Relaxed structures: AgCl

One point defect at a time was put into AgCl: Ag vacancy; Ag interstitial; O interstitial. The perfect cell has 32 atoms. Its lattice was held, and the atoms relaxed.

A neutral Ag vacancy in AgCl (Fm-3m), 32-atom cell, spin-polarized, relaxed in PBE (VASP):
{"group": "Im-3m", "cell": {"a": 11.212}, "sites": [["Ag", "6b", 0, 0, 0.5], ["Ag", "24h", 0, 0.2468, 0.2468], ["Cl", "8c", 0.25, 0.25, 0.25], ["Cl", "12d", 0, 0.25, 0.5], ["Cl", "12e", 0, 0, 0.2605]]}

A neutral Ag interstitial in AgCl (Fm-3m), 32-atom cell, relaxed in PBE (VASP):
{"group": "I-43m", "cell": {"a": 11.212}, "sites": [["Ag", "2a", 0, 0, 0], ["Ag", "8c", 0.1454, 0.1454, 0.8546], ["Ag", "24g", 0.1237, 0.3745, 0.6255], ["Cl", "8c", 0.1359, 0.1359, 0.1359], ["Cl", "24g", 0.1194, 0.3773, 0.3773]]}

A neutral O interstitial in AgCl (Fm-3m), 32-atom cell, relaxed in PBE (VASP):
{"group": "R3m", "cell": {"a": 15.856, "c": 9.71}, "sites": [["Ag", "3a", 0, 0, 0.4975], ["Ag", "9b", 0.0905, 0.181, 0.1788], ["Ag", "9b", 0.1636, 0.0818, 0.8161], ["Ag", "9b", 0.167, 0.3339, 0.8266], ["Ag", "18c", 0.0002, 0.2545, 0.4939], ["Cl", "3a", 0, 0, 0.0717], ["Cl", "9b", 0.0871, 0.1742, 0.6494], ["Cl", "9b", 0.1698, 0.3397, 0.3338], ["Cl", "9b", 0.1711, 0.0856, 0.3364], ["Cl", "18c", 0.0011, 0.2475, 0.9955], ["O", "3a", 0, 0, 0.8984]]}
